Crystal record: Ag5Cu (Cm)

The starting structure is a calculated one from the Alexandria database (agm003204270).

Structure relaxed by r2SCAN in our DFT code. Relaxed separately: PBEsol (our DFT code) and the machine-learned potential PET-MAD-S 1.6.

Computing times, on virtual CPUs of a shared AMD EPYC server
Method | k-points | One run
r2SCAN (our DFT code) | 14×14×6 | 2.5 min on 2 CPUs
r2SCAN (VASP) | 14×14×6 | not given
PBEsol (our DFT code) | 14×14×6 | 3 min on 1 CPU
r2SCAN (our DFT code, second run) | 14×14×6 | 88 s on 2 CPUs
HSE06 (our DFT code) | 13×13×6 | 91 s on 16 CPUs
PET-MAD-S 1.6 | n/a | under 1 s on 1 CPU
One run is the wall time to compute the 6-atom cell from scratch, at fixed geometry with those k-points, plus any analysis of its bands, orbitals and charges, which differs between methods.

The density of states is a broadened average over interpolated bands, and can be 20% or more from the value at the Fermi level itself.

The crystal is monoclinic (Cm). Its primitive cell in extended XYZ format, in Å:
6
Lattice="0 -2.8967 0 -5.2774 1.4483 -0.0057 1.9119 0 -6.4417" pbc="T T T"
Cu -0.012 0 -0.007
Ag 0.64 0 -3.856
Ag -2.267 0 -4.417
Ag -3.627 0 -1.623
Ag -1.148 -1.448 -2.127
Ag -0.394 -1.448 -6.024

At 0 K, PBEsol finds no imaginary vibration at the zone centre. In r2SCAN it is unstable against its elements.

Property | r2SCAN | PBEsol | PET-MAD-S 1.6
Formation energy (eV/atom) | 0.064 | 0.058 | 0.069
Volume per atom (Å³) | 16.42 | 15.88 | 16.49
Bulk modulus (GPa) | n/a | 123 | 90
Density of states at E_F (states/eV per atom) | 0.26 | 0.28 | n/a
Shear modulus (GPa) | n/a | 31 | 29
Debye temperature from elasticity (K) | n/a | 232 | 222
Highest phonon at Γ (cm⁻¹) | n/a | 192 | 178

It has no band gap in r2SCAN. It has none in HSE06 either.